Crystal record: ReMo2Se4Te2 (P3m1)

ReMo2Se4Te2 was built from WMo2Se4Te2 (P3m1) by replacing W by Re.

VASP relaxed the cell in rev-vdW-DF2, with PBE PAW potentials (Se, Mo_sv, Te, Re), a 450 eV cutoff, Gaussian smearing of 0.1 eV. That geometry also served for the hybrid HSEsol (VASP) and TASK (VASP). A copy was also relaxed with r2SCAN+rVV10 (VASP).

Computing times, on virtual CPUs of a shared Intel Xeon server
Method | k-points | One run
rev-vdW-DF2 (VASP) | 11×11×2 | not given
r2SCAN+rVV10 (VASP) | 11×11×2 | not given
TASK (VASP) | 11×11×2 | not given
HSEsol (VASP) | 6×6×1 | not given
PBEsol+DMFT (w2dynamics) | 12×12×2 | 14 min on 8 CPUs
One run is the wall time to compute the 9-atom cell from scratch, at fixed geometry with those k-points, plus any analysis of its bands, orbitals and charges, which differs between methods. DMFT's k-points and times are for primitive cells, which can have fewer atoms, and one run covers its bands and all the iterations of its loop.

A machine-learned potential finds that this structure, once disturbed, distorts and gains at least 35 meV per atom. HSEsol is HSE06's screened hybrid on PBEsol in place of PBE. TASK is a meta-GGA for band gaps, whose exchange depends strongly on the kinetic energy density, with LDA correlation. The density of states is a broadened average over interpolated bands, and can be 20% or more from the value at the Fermi level itself. The spins were started parallel, and another order may lie lower.

The crystal is trigonal (P3m1). Its primitive cell in extended XYZ format, in Å:
9
Lattice="1.7065 2.9558 0 1.7065 -2.9558 0 0 0 -20.4008" pbc="T T T"
Se 1.707 -0.985 -1.593
Se 1.707 -0.985 -5.346
Se 1.707 -0.985 -8.624
Se 1.707 -0.985 -18.833
Mo 0 0 -6.984
Mo 1.707 -0.985 -13.751
Te 0 0 -11.887
Te 0 0 -15.613
Re 0 0 -0.017

Formation energy (eV/atom): rev-vdW-DF2 gives −0.309, r2SCAN+rVV10 gives −0.368
Spin moment per atom (μB): rev-vdW-DF2 gives 0.04, HSEsol gives 0.10, r2SCAN+rVV10 gives 0.10, TASK gives 0.10
Volume per atom (Å³): rev-vdW-DF2 gives 22.87, r2SCAN+rVV10 gives 23.10
Density of states at E_F (states/eV per atom): rev-vdW-DF2 gives 0.44, r2SCAN+rVV10 gives 0.25, TASK gives 0.22

It has no band gap in rev-vdW-DF2, and the states at the Fermi level are mainly Re d. The hybrid HSE06 in the program VASP has no result, as it failed a test of convergence. Dynamical mean-field theory (PBEsol+DMFT in w2dynamics; U = 3.2 eV and J = 0.53 eV on Mo d; a static U of 3 eV on Se p and 2 eV on Te p) describes the paramagnet at 600 K. Such results depend on U and J, and some true Mott insulators stay metals. The paramagnet is a Fermi liquid. It has a mass enhancement of 1.0 and no large unscreened d moment.